Relaxed structures: In5GaN6

In In5GaN6, every Ga atom was replaced by B, Al or Sc. Each began in the structure of In5GaN6, and the atoms and the lattice relaxed within its symmetry.

In5GaN6 (Cm), relaxed in PBEsol (Quantum ESPRESSO):
{"group": "Cm", "cell": {"a": 12.772, "b": 3.466, "c": 8.233, "beta": 104.86}, "sites": [["Ga", "2a", 0.2192, 0.5, 0.9432], ["In", "2a", 0.0584, 0, 0.6164], ["In", "2a", 0.1141, 0, 0.2159], ["In", "2a", 0.2775, 0.5, 0.5608], ["In", "2a", 0.3866, 0, 0.2734], ["In", "2a", 0.4413, 0, 0.8919], ["N", "2a", 0.1023, 0.5, 0.0597], ["N", "2a", 0.1565, 0.5, 0.7004], ["N", "2a", 0.2626, 0, 0.4061], ["N", "2a", 0.304, 0, 0.0062], ["N", "2a", 0.4301, 0.5, 0.7391], ["N", "2a", 0.4874, 0.5, 0.3468]]}

In5BN6 (Cm), unstable to distortion according to a learned potential, relaxed in PBEsol (Quantum ESPRESSO):
{"group": "Cm", "cell": {"a": 12.552, "b": 3.417, "c": 7.885, "beta": 104.27}, "sites": [["B", "2a", 0.2002, 0.5, 0.9304], ["In", "2a", 0.0649, 0, 0.6257], ["In", "2a", 0.1224, 0, 0.201], ["In", "2a", 0.2789, 0.5, 0.5718], ["In", "2a", 0.3856, 0, 0.2667], ["In", "2a", 0.4345, 0, 0.8992], ["N", "2a", 0.1147, 0.5, 0.037], ["N", "2a", 0.1644, 0.5, 0.7339], ["N", "2a", 0.2626, 0, 0.4123], ["N", "2a", 0.2848, 0, 0.9956], ["N", "2a", 0.4334, 0.5, 0.7442], ["N", "2a", 0.4937, 0.5, 0.3424]]}

In5AlN6 (Cm), relaxed in PBEsol (Quantum ESPRESSO):
{"group": "Cm", "cell": {"a": 12.721, "b": 3.449, "c": 8.199, "beta": 104.85}, "sites": [["Al", "2a", 0.2193, 0.5, 0.9431], ["In", "2a", 0.0594, 0, 0.6177], ["In", "2a", 0.1144, 0, 0.2138], ["In", "2a", 0.2771, 0.5, 0.5619], ["In", "2a", 0.3859, 0, 0.2721], ["In", "2a", 0.441, 0, 0.8934], ["N", "2a", 0.1048, 0.5, 0.0562], ["N", "2a", 0.1581, 0.5, 0.7061], ["N", "2a", 0.2623, 0, 0.4063], ["N", "2a", 0.2997, 0, 0.0033], ["N", "2a", 0.4302, 0.5, 0.7396], ["N", "2a", 0.4879, 0.5, 0.3464]]}

In5ScN6 (Cm), relaxed in PBEsol (Quantum ESPRESSO):
{"group": "Cm", "cell": {"a": 12.842, "b": 3.528, "c": 8.303, "beta": 104.46}, "sites": [["In", "2a", 0.0561, 0, 0.6127], ["In", "2a", 0.1119, 0, 0.219], ["In", "2a", 0.2766, 0.5, 0.556], ["In", "2a", 0.389, 0, 0.2763], ["In", "2a", 0.4436, 0, 0.8907], ["N", "2a", 0.0988, 0.5, 0.066], ["N", "2a", 0.1521, 0.5, 0.6894], ["N", "2a", 0.2621, 0, 0.4047], ["N", "2a", 0.3127, 0, 0.0133], ["N", "2a", 0.428, 0.5, 0.7386], ["N", "2a", 0.4853, 0.5, 0.3485], ["Sc", "2a", 0.2237, 0.5, 0.9448]]}
